CoZn4O5 (P3m1)

The starting structure is Materials Project mp-1215675.

Method
VASP relaxed the atoms and the lattice in PBE+U, with PBE PAW potentials (O, Co, Zn), a 520 eV cutoff, Gaussian smearing of 0.05 eV, U = 3.32 eV on Co d and 8×8×1 k-points along the computed cell's own vectors. r2SCAN was run once at that geometry, with no U, from the same starting spins. The spins are collinear and spin–orbit coupling is left out, so no moment has an orbital part. An atom's moment is the part within a sphere round it, so the atoms' moments needn't add up to the cell's. In a test, such moments on V to Ni lay typically 0.2 to 0.4 μB from measured ordered moments. In a test, a search of spin orders like the one below ended with antiparallel spins for three in four known antiferromagnets, and with parallel ones for seven in eight ferromagnets.

Computing times, on virtual CPUs of a shared Intel Xeon server
Method | k-points | Work | Runs | Total CPU time
PBE+U (VASP) | 8×8×1 | 1 cell of 20 atoms, relaxed | 3 | 54 min
r2SCAN (VASP) | 8×8×1 | 1 cell of 20 atoms, fixed geometry | 1 | 41 min
A total includes any relaxation, mostly from another method's geometry, and further runs for band edges, spin states, other properties or references, whose cells and meshes can differ.

The PBE+U formation energy is against the pure elements, each relaxed by the same method but with no U on Co. It includes the fitted corrections of Wang et al. (2021) that the Materials Project uses: −0.687 eV for each O and −1.638 eV for each Co. In a test on known compounds, such values lay typically 0.05 eV per atom from measured enthalpies, and over 0.18 in one case of ten. It doesn't show whether the crystal is stable against other compounds.

Structure
The crystal is trigonal (P3m1). Its 20-atom cell in extended XYZ format, in Å:
20
Lattice="3.286 0 0 -1.643 2.8458 0 0 0 26.4934" pbc="T T T"
O 0 0 0.591
O 0 0 5.895
O 0 0 11.202
O 0 0 16.508
O 0 0 21.797
O 0 1.897 3.242
O 0 1.897 8.549
O 0 1.897 13.855
O 0 1.897 19.161
O 0 1.897 24.449
Co 0 1.897 21.164
Co 0 1.897 26.452
Zn 0 0 2.596
Zn 0 0 7.905
Zn 0 0 13.211
Zn 0 0 18.517
Zn 0 0 23.803
Zn 0 1.897 5.252
Zn 0 1.897 10.558
Zn 0 1.897 15.864

Spin moments in μB, in the same order of atoms:
PBE+U: 0.13 0.00 0.00 0.00 0.13 0.00 0.00 0.00 0.04 0.04 2.70 2.70 0.01 0.00 0.00 0.01 0.01 0.00 0.00 0.00
r2SCAN: 0.18 0.00 0.00 0.00 0.19 0.00 0.00 0.00 0.06 0.06 2.64 2.65 0.00 0.00 0.00 0.01 0.01 0.00 0.00 0.00

Results
Property | Method and value
Net spin moment of the 20-atom cell | PBE+U gives 6.00 μB, r2SCAN gives 6.04 μB
Formation energy | PBE+U gives −1.680 eV/atom
Volume | PBE+U gives 12.39 Å³ per atom

In PBE+U the state given has parallel spins, and a gap at the computed k-points. Its spins started with sizes of 4 μB on Co. The crystal was first relaxed from a start with parallel spins, and one other pattern of signs was then tried at that geometry. The first state is the one given. The other had antiparallel spins that cancel, and lay within 1 meV per atom of Co of it, above or below. So small a difference leaves the true order open. The relaxation kept the symmetry of the atoms and their starting spins. Any distortions of under 0.02 Å were then averaged out.